Relaxed structures: FePd

Biaxial strain was applied to FePd in the (001) plane. Positive strain is tensile. The atoms and the rest of the lattice relaxed, so that the only stress is the imposed one.

FePd (I41/amd), spin-polarized, relaxed in PBEsol (our DFT code):
{"group": "I4_1/amd", "origin": 2, "cell": {"a": 3.73, "c": 7.617}, "sites": [["Fe", "4b", 0, 0.25, 0.375], ["Pd", "4a", 0, 0.25, 0.875]]}

FePd (I41/amd), spin-polarized, relaxed in LDA (VASP):
{"group": "I4_1/amd", "origin": 2, "cell": {"a": 3.697, "c": 7.484}, "sites": [["Fe", "4b", 0, 0.25, 0.375], ["Pd", "4a", 0, 0.25, 0.875]]}

FePd (I41/amd), spin-polarized, relaxed in OFR2 (VASP):
{"group": "I4_1/amd", "origin": 2, "cell": {"a": 3.738, "c": 7.64}, "sites": [["Fe", "4b", 0, 0.25, 0.375], ["Pd", "4a", 0, 0.25, 0.875]]}

FePd (I41/amd), spin-polarized, relaxed in HSE06 (our DFT code):
{"group": "I4_1/amd", "origin": 2, "cell": {"a": 3.808, "c": 7.78}, "sites": [["Fe", "4b", 0, 0.25, 0.375], ["Pd", "4a", 0, 0.25, 0.875]]}

FePd (I41/amd), -0.5% biaxial strain in the (001) plane, spin-polarized, relaxed in r2SCAN (our DFT code):
{"group": "I4_1/amd", "origin": 2, "cell": {"a": 3.74, "c": 7.842}, "sites": [["Fe", "4b", 0, 0.25, 0.375], ["Pd", "4a", 0, 0.25, 0.875]]}

FePd (I41/amd), -0.5% biaxial strain in the (001) plane, spin-polarized, relaxed in PBEsol (our DFT code):
{"group": "I4_1/amd", "origin": 2, "cell": {"a": 3.711, "c": 7.663}, "sites": [["Fe", "4b", 0, 0.25, 0.375], ["Pd", "4a", 0, 0.25, 0.875]]}

FePd (I41/amd), -0.5% biaxial strain in the (001) plane, spin-polarized, relaxed in LDA (VASP):
{"group": "I4_1/amd", "origin": 2, "cell": {"a": 3.678, "c": 7.531}, "sites": [["Fe", "4b", 0, 0.25, 0.375], ["Pd", "4a", 0, 0.25, 0.875]]}

FePd (I41/amd), -0.5% biaxial strain in the (001) plane, spin-polarized, relaxed in OFR2 (VASP):
{"group": "I4_1/amd", "origin": 2, "cell": {"a": 3.72, "c": 7.685}, "sites": [["Fe", "4b", 0, 0.25, 0.375], ["Pd", "4a", 0, 0.25, 0.875]]}

FePd (I41/amd), -0.5% biaxial strain in the (001) plane, spin-polarized, relaxed in HSE06 (our DFT code):
{"group": "I4_1/amd", "origin": 2, "cell": {"a": 3.789, "c": 7.832}, "sites": [["Fe", "4b", 0, 0.25, 0.375], ["Pd", "4a", 0, 0.25, 0.875]]}

FePd (I41/amd), +0.5% biaxial strain in the (001) plane, spin-polarized, relaxed in r2SCAN (our DFT code):
{"group": "I4_1/amd", "origin": 2, "cell": {"a": 3.778, "c": 7.737}, "sites": [["Fe", "4b", 0, 0.25, 0.375], ["Pd", "4a", 0, 0.25, 0.875]]}

FePd (I41/amd), +0.5% biaxial strain in the (001) plane, spin-polarized, relaxed in PBEsol (our DFT code):
{"group": "I4_1/amd", "origin": 2, "cell": {"a": 3.748, "c": 7.571}, "sites": [["Fe", "4b", 0, 0.25, 0.375], ["Pd", "4a", 0, 0.25, 0.875]]}

FePd (I41/amd), +0.5% biaxial strain in the (001) plane, spin-polarized, relaxed in LDA (VASP):
{"group": "I4_1/amd", "origin": 2, "cell": {"a": 3.715, "c": 7.436}, "sites": [["Fe", "4b", 0, 0.25, 0.375], ["Pd", "4a", 0, 0.25, 0.875]]}

FePd (I41/amd), +0.5% biaxial strain in the (001) plane, spin-polarized, relaxed in OFR2 (VASP):
{"group": "I4_1/amd", "origin": 2, "cell": {"a": 3.757, "c": 7.595}, "sites": [["Fe", "4b", 0, 0.25, 0.375], ["Pd", "4a", 0, 0.25, 0.875]]}

FePd (I41/amd), +0.5% biaxial strain in the (001) plane, spin-polarized, relaxed in HSE06 (our DFT code):
{"group": "I4_1/amd", "origin": 2, "cell": {"a": 3.827, "c": 7.732}, "sites": [["Fe", "4b", 0, 0.25, 0.375], ["Pd", "4a", 0, 0.25, 0.875]]}

FePd (I41/amd), +1% biaxial strain in the (001) plane, spin-polarized, relaxed in r2SCAN (our DFT code):
{"group": "I4_1/amd", "origin": 2, "cell": {"a": 3.797, "c": 7.687}, "sites": [["Fe", "4b", 0, 0.25, 0.375], ["Pd", "4a", 0, 0.25, 0.875]]}

FePd (I41/amd), +1% biaxial strain in the (001) plane, spin-polarized, relaxed in PBEsol (our DFT code):
{"group": "I4_1/amd", "origin": 2, "cell": {"a": 3.767, "c": 7.523}, "sites": [["Fe", "4b", 0, 0.25, 0.375], ["Pd", "4a", 0, 0.25, 0.875]]}

FePd (I41/amd), +1% biaxial strain in the (001) plane, spin-polarized, relaxed in LDA (VASP):
{"group": "I4_1/amd", "origin": 2, "cell": {"a": 3.733, "c": 7.387}, "sites": [["Fe", "4b", 0, 0.25, 0.375], ["Pd", "4a", 0, 0.25, 0.875]]}

FePd (I41/amd), +1% biaxial strain in the (001) plane, spin-polarized, relaxed in OFR2 (VASP):
{"group": "I4_1/amd", "origin": 2, "cell": {"a": 3.776, "c": 7.548}, "sites": [["Fe", "4b", 0, 0.25, 0.375], ["Pd", "4a", 0, 0.25, 0.875]]}

FePd (I41/amd), +1% biaxial strain in the (001) plane, spin-polarized, relaxed in HSE06 (our DFT code):
{"group": "I4_1/amd", "origin": 2, "cell": {"a": 3.846, "c": 7.679}, "sites": [["Fe", "4b", 0, 0.25, 0.375], ["Pd", "4a", 0, 0.25, 0.875]]}

FePd (I41/amd), +1% biaxial strain in the (001) plane, other dimensions held, spin-polarized, relaxed in r2SCAN (our DFT code):
{"group": "I4_1/amd", "origin": 2, "cell": {"a": 3.797, "c": 7.789}, "sites": [["Fe", "4b", 0, 0.25, 0.375], ["Pd", "4a", 0, 0.25, 0.875]]}

FePd (I41/amd), +1% biaxial strain in the (001) plane, other dimensions held, spin-polarized, relaxed in PBEsol (our DFT code):
{"group": "I4_1/amd", "origin": 2, "cell": {"a": 3.767, "c": 7.618}, "sites": [["Fe", "4b", 0, 0.25, 0.375], ["Pd", "4a", 0, 0.25, 0.875]]}

FePd (I41/amd), +1% biaxial strain in the (001) plane, other dimensions held, spin-polarized, relaxed in LDA (VASP):
{"group": "I4_1/amd", "origin": 2, "cell": {"a": 3.733, "c": 7.484}, "sites": [["Fe", "4b", 0, 0.25, 0.375], ["Pd", "4a", 0, 0.25, 0.875]]}

FePd (I41/amd), +1% biaxial strain in the (001) plane, other dimensions held, spin-polarized, relaxed in OFR2 (VASP):
{"group": "I4_1/amd", "origin": 2, "cell": {"a": 3.776, "c": 7.64}, "sites": [["Fe", "4b", 0, 0.25, 0.375], ["Pd", "4a", 0, 0.25, 0.875]]}

FePd (I41/amd), +1% biaxial strain in the (001) plane, other dimensions held, spin-polarized, relaxed in HSE06 (our DFT code):
{"group": "I4_1/amd", "origin": 2, "cell": {"a": 3.846, "c": 7.781}, "sites": [["Fe", "4b", 0, 0.25, 0.375], ["Pd", "4a", 0, 0.25, 0.875]]}
